Relaxed structures: YZnNS

In YZnNS, every Zn atom was replaced by Mg, Ni, Cd or Hg. Each began in the structure of YZnNS, and the atoms and the lattice relaxed within its symmetry.

YMgNS (R-3m), relaxed in rVV10:
{"group": "R-3m", "cell": {"a": 3.772, "c": 36.043}, "sites": [["Mg", "6c", 0, 0, 0.3103], ["N", "6c", 0, 0, 0.3711], ["S", "6c", 0, 0, 0.209], ["Y", "6c", 0, 0, 0.0858]]}

YMgNS (R-3m), relaxed in HSE06+D3(BJ):
{"group": "R-3m", "cell": {"a": 3.691, "c": 34.963}, "sites": [["Mg", "6c", 0, 0, 0.3101], ["N", "6c", 0, 0, 0.3715], ["S", "6c", 0, 0, 0.2079], ["Y", "6c", 0, 0, 0.0859]]}

YNiNS (R-3m), unstable to distortion according to a learned potential, relaxed in rVV10:
{"group": "R-3m", "cell": {"a": 3.713, "c": 34.207}, "sites": [["N", "6c", 0, 0, 0.3691], ["Ni", "6c", 0, 0, 0.3151], ["S", "6c", 0, 0, 0.2095], ["Y", "6c", 0, 0, 0.0804]]}

YNiNS (R-3m), unstable to distortion according to a learned potential, relaxed in HSE06+D3(BJ):
{"group": "R-3m", "cell": {"a": 3.642, "c": 33.172}, "sites": [["N", "6c", 0, 0, 0.3685], ["Ni", "6c", 0, 0, 0.3154], ["S", "6c", 0, 0, 0.2089], ["Y", "6c", 0, 0, 0.0807]]}

YCdNS (R-3m), relaxed in rVV10:
{"group": "R-3m", "cell": {"a": 3.865, "c": 37.135}, "sites": [["Cd", "6c", 0, 0, 0.3073], ["N", "6c", 0, 0, 0.3811], ["S", "6c", 0, 0, 0.2072], ["Y", "6c", 0, 0, 0.0895]]}

YCdNS (R-3m), relaxed in HSE06+D3(BJ):
{"group": "R-3m", "cell": {"a": 3.795, "c": 35.775}, "sites": [["Cd", "6c", 0, 0, 0.3074], ["N", "6c", 0, 0, 0.379], ["S", "6c", 0, 0, 0.2068], ["Y", "6c", 0, 0, 0.0892]]}

YHgNS (R-3m), relaxed in rVV10 (doubtful: two programs disagree under rVV10):
{"group": "R-3m", "cell": {"a": 3.802, "c": 38.52}, "sites": [["Hg", "6c", 0, 0, 0.3061], ["N", "6c", 0, 0, 0.3922], ["S", "6c", 0, 0, 0.2029], ["Y", "6c", 0, 0, 0.0916]]}

YHgNS (R-3m), relaxed in HSE06+D3(BJ):
{"group": "R-3m", "cell": {"a": 3.79, "c": 36.505}, "sites": [["Hg", "6c", 0, 0, 0.3059], ["N", "6c", 0, 0, 0.3837], ["S", "6c", 0, 0, 0.2058], ["Y", "6c", 0, 0, 0.0904]]}

YCdNS (R-3m), held on the lattice of YZnNS, relaxed in r2SCAN+D3(BJ):
{"group": "R-3m", "cell": {"a": 3.68, "c": 35.614}, "sites": [["Cd", "6c", 0, 0, 0.3071], ["N", "6c", 0, 0, 0.3817], ["S", "6c", 0, 0, 0.2033], ["Y", "6c", 0, 0, 0.0908]]}

YCdNS (R-3m), held on the lattice of YZnNS, relaxed in rVV10:
{"group": "R-3m", "cell": {"a": 3.74, "c": 35.779}, "sites": [["Cd", "6c", 0, 0, 0.3067], ["N", "6c", 0, 0, 0.3836], ["S", "6c", 0, 0, 0.2024], ["Y", "6c", 0, 0, 0.0918]]}

YCdNS (R-3m), held on the lattice of YZnNS, relaxed in HSE06+D3(BJ):
{"group": "R-3m", "cell": {"a": 3.644, "c": 34.891}, "sites": [["Cd", "6c", 0, 0, 0.3068], ["N", "6c", 0, 0, 0.3816], ["S", "6c", 0, 0, 0.2021], ["Y", "6c", 0, 0, 0.0914]]}
